Relaxed structures: Ba2LaNbO6

The amount of Cl in Ba2LaNbO6 was varied, by putting it in place of one O atom (5-fold site) in cells of 20 and 10 atoms. In each cell the atoms and the lattice relaxed.

Ba2LaNbO6 (C2/m), relaxed in PBEsol (GPAW):
{"group": "C2/m", "cell": {"a": 10.456, "b": 6.048, "c": 6.141, "beta": 125.06}, "sites": [["Ba", "4i", 0.2475, 0, 0.7395], ["La", "2a", 0, 0, 0], ["Nb", "2d", 0, 0.5, 0.5], ["O", "4i", 0.2264, 0.5, 0.8004], ["O", "8j", 0.0415, 0.268, 0.3164]]}

Ba2LaNbO6 (C2/m), relaxed in vdW-DF (SIESTA):
{"group": "C2/m", "cell": {"a": 10.727, "b": 6.208, "c": 6.271, "beta": 125.12}, "sites": [["Ba", "4i", 0.248, 0, 0.7414], ["La", "2a", 0, 0, 0], ["Nb", "2d", 0, 0.5, 0.5], ["O", "4i", 0.2268, 0.5, 0.7951], ["O", "8j", 0.0375, 0.2689, 0.3116]]}

Cl substituting for O (5-fold site) in Ba2LaNbO6 (C2/m), 8.33% Cl, relaxed in PBEsol (GPAW):
20
Lattice="0 0 -6.0124 4.6556 -3.1472 3.0062 -8.8811 -5.9903 0" pbc="T T T"
O -4.086 -4.695 -4.558
O 0.465 -1.704 -4.375
Ba -6.329 -6.106 -3.006
Ba -2.157 -6.05 -3.006
Cl 2.253 -3.646 -3.006
Nb -0.268 -2.937 -3.006
O -2.089 -2.444 -3.006
O -0.402 -4.39 -1.645
O 0.465 -1.704 -1.638
O -4.086 -4.695 -1.454
O -4.538 -7.488 -1.438
O -2.248 -6.402 0
Nb -4.257 -6.106 0
La 0.155 -6.082 0
La -8.549 -5.997 0
O -6.283 -5.756 0
Ba -2.222 -3.434 0
Ba 2.424 -2.858 0
O -4.538 -7.488 1.438
O -0.402 -4.39 1.645

Cl substituting for O (5-fold site) in Ba2LaNbO6 (C2/m), 8.33% Cl, relaxed in vdW-DF (SIESTA):
20
Lattice="0 0 -6.1761 4.7576 -3.1953 3.088 -9.1375 -6.1734 0" pbc="T T T"
O -4.234 -4.808 -4.696
O 0.42 -1.735 -4.488
Ba -6.53 -6.26 -3.088
Ba -2.211 -6.212 -3.088
Cl 2.299 -3.703 -3.088
Nb -0.296 -3.011 -3.088
O -2.169 -2.53 -3.088
O -0.425 -4.499 -1.693
O 0.42 -1.735 -1.688
O -4.662 -7.682 -1.469
O -4.234 -4.808 -1.48
O -2.331 -6.553 0
Nb -4.392 -6.266 0
La -8.794 -6.187 0
La 0.132 -6.219 0
O -6.488 -5.942 0
Ba -2.296 -3.512 0
Ba 2.512 -2.93 0
O -4.662 -7.682 1.469
O -0.425 -4.499 1.693

Cl substituting for O (5-fold site) in Ba2LaNbO6 (C2/m), 16.7% Cl, spin-polarized, relaxed in PBEsol (GPAW):
10
Lattice="-4.5964 -2.9001 -3.0069 -4.5964 -2.9001 3.0069 -4.9449 3.2364 -3.0069" pbc="T T T"
Nb -9.643 -2.629 -3.007
La -13.868 -2.489 -3.007
O -11.536 -2.171 -3.007
Ba -6.974 -0.14 -3.007
O -9.79 -4.1 -1.602
O -9.027 -1.341 -1.581
O -5.193 -1.2 -1.405
O -4.43 1.559 -1.426
Ba -7.06 -2.587 0
Cl -2.535 -0.452 0

Cl substituting for O (5-fold site) in Ba2LaNbO6 (C2/m), 16.7% Cl, spin-polarized, relaxed in r2SCAN (GPAW):
10
Lattice="-4.6828 -2.9892 -3.0118 -4.6828 -2.9892 3.0118 -4.9729 3.233 -3.0118" pbc="T T T"
Nb -9.779 -2.767 -3.012
La -14.044 -2.663 -3.012
O -11.726 -2.313 -3.012
Ba -7.067 -0.2 -3.012
O -9.979 -4.275 -1.615
O -9.151 -1.436 -1.604
O -5.296 -1.286 -1.397
O -4.468 1.553 -1.408
Ba -7.144 -2.717 0
Cl -2.547 -0.49 0

Cl substituting for O (5-fold site) in Ba2LaNbO6 (C2/m), 16.7% Cl, spin-polarized, relaxed in vdW-DF (SIESTA):
10
Lattice="-4.7505 -3.0151 -3.081 -4.7505 -3.0151 3.081 -5.0629 3.2891 -3.081" pbc="T T T"
Nb -9.942 -2.766 -3.081
La -14.27 -2.663 -3.081
O -11.916 -2.311 -3.081
Ba -7.173 -0.196 -3.081
O -10.121 -4.292 -1.645
O -9.304 -1.435 -1.631
O -5.37 -1.277 -1.436
O -4.553 1.58 -1.45
Ba -7.234 -2.726 0
Cl -2.595 -0.5 0
